ZnGeSbAs (I212121)

This crystal was derived from ZnGeAs2 (I-42d) by replacing 50% of the As by Sb in an ordered pattern.

VASP relaxed the cell in PBEsol, with PBE PAW potentials (Zn, Ge_d, As, Sb), a 500 eV cutoff, Gaussian smearing of 0.02 eV. A copy was also relaxed with the hybrid HSE06 (VASP) and the machine-learned potential MACE-MPA-0.

Computing times, on virtual CPUs of a shared Intel Xeon server
Method | k-points | One run
PBEsol (VASP) | 6×6×6 | not given
r2SCAN (GPAW) | 6×6×6 | 8.8 min on 8 CPUs
r2SCANh (VASP) | 3×3×3 | not given
HSE06 (VASP) | 3×3×3 | not given
MACE-MPA-0 | n/a | under 1 s on 1 CPU
One run is the wall time to compute the 8-atom cell from scratch, at fixed geometry with those k-points, plus any analysis of its bands, orbitals and charges, which differs between methods. Semilocal runs correct the energies, forces and stresses of r2SCANh (VASP) and HSE06 (VASP) for a coarse k-mesh, and a single run's time leaves them out.

Spin-orbit coupling is left out of the properties listed below, though the crystal holds Sb. The HSE06 k-mesh is coarse, which can put its gap about 0.1 eV off.

The crystal is orthorhombic (I212121). Its primitive cell in extended XYZ format, in Å:
8
Lattice="-2.948 2.9279 5.8468 2.948 -2.9279 5.8468 2.948 2.9279 -5.8468" pbc="T T T"
Zn 0 2.928 2.776
Zn 0 0 0.148
Ge 2.948 0 2.845
Ge 0 0 5.925
Sb 1.474 1.531 4.385
Sb 1.474 1.397 -1.462
As 4.404 1.464 1.462
As -1.456 1.464 7.308

Zn has 2 As at 2.47 and 2 Sb at 2.59 Å; Ge has 2 As at 2.49 and 2 Sb at 2.62 Å.

Property | PBEsol | HSE06 | MACE-MPA-0
Band gap (eV) | 0.00 | 0.52 | n/a
Formation energy (eV/atom) | −0.022 | −0.126 | −0.058
Volume per atom (Å³) | 25.23 | 25.51 | 26.36
Bulk modulus (GPa) | 59 | n/a | 52
Shear modulus (GPa) | 31 | n/a | 20
Debye temperature from elasticity (K) | 270 | n/a | 217

It has no band gap in PBEsol.

At 0 K, PBEsol finds no imaginary vibration at the zone centre. Its PBEsol energy of mixing from ZnGeAs2 and ZnGeSb2 in the I-42d structure is +27 meV/atom.